Crystal record: CaCdOTe (P63mc)

This crystal was modelled from BaCdOSe (P63mc) by replacing Ba by Ca, then replacing Se by Te.

r2SCAN: meta-GGA DFT (our DFT code), gave the structure
HSE06: hybrid DFT (our DFT code), relaxed for itself
PBEsol: plane-wave DFT (our DFT code), relaxed for itself

Computing times, on virtual CPUs of a shared Intel Xeon server
Method | k-points | One run
r2SCAN (our DFT code) | 7×7×2 | 78 s on 1 CPU
r2SCAN (VASP) | 7×7×2 | not given
PBEsol (our DFT code) | 7×7×2 | 32 s on 1 CPU
DD-RSH-CAM (VASP) | 4×4×1 | not given
HSE06 (our DFT code) | 5×5×2 | 79 s on 2 CPUs
One run is the wall time to compute the 8-atom cell from scratch, at fixed geometry with those k-points, plus any analysis of its bands, orbitals and charges, which differs between methods. One run of DD-RSH-CAM (VASP) leaves out the run for its permittivity. Semilocal runs correct the energies, forces and stresses of HSE06 (our DFT code) for a coarse k-mesh, and a single run's time leaves them out.

Spin-orbit coupling is left out of the properties listed below, though the crystal holds Te. The HSE06 k-mesh is coarse, which can put its gap about 0.05 eV off.

Property | r2SCAN | HSE06 | PBEsol
Band gap (eV) | 1.05 | 1.37 | 0.53
Formation energy (eV/atom) | −1.610 | −1.514 | −1.448
Volume per atom (Å³) | 23.77 | 23.86 | 23.06
Bulk modulus (GPa) | n/a | 51 | 52
Harmonic-mean electron mass (m_e) | 0.227 | 0.229 | 0.155
Harmonic-mean hole mass (m_e) | 0.32 | 0.31 | 0.24

In r2SCAN the gap is direct; the valence edge is mainly Te p. The hybrid DD-RSH-CAM in the program VASP disagrees on the band gap, giving 1.78 eV. r2SCAN+D4 in our DFT code has no result, as its dispersion term jumps near this geometry.

At 0 K, r2SCAN finds no imaginary vibration at the zone centre.

data_CaCdOTe
_symmetry_space_group_name_H-M 'P63mc'
_symmetry_Int_Tables_number 186
_cell_length_a 4.112
_cell_length_b 4.112
_cell_length_c 12.989
_cell_angle_alpha 90
_cell_angle_beta 90
_cell_angle_gamma 120
loop_
_atom_site_label
_atom_site_fract_x
_atom_site_fract_y
_atom_site_fract_z
O1 0 0 0.0466
Te1 0.3333 0.6667 0.3217
Cd1 0 0 0.2105
Ca1 0.3333 0.6667 0.0065

Ca has 3 O at 2.43 Å; Cd has 1 O at 2.13 and 3 Te at 2.78 Å.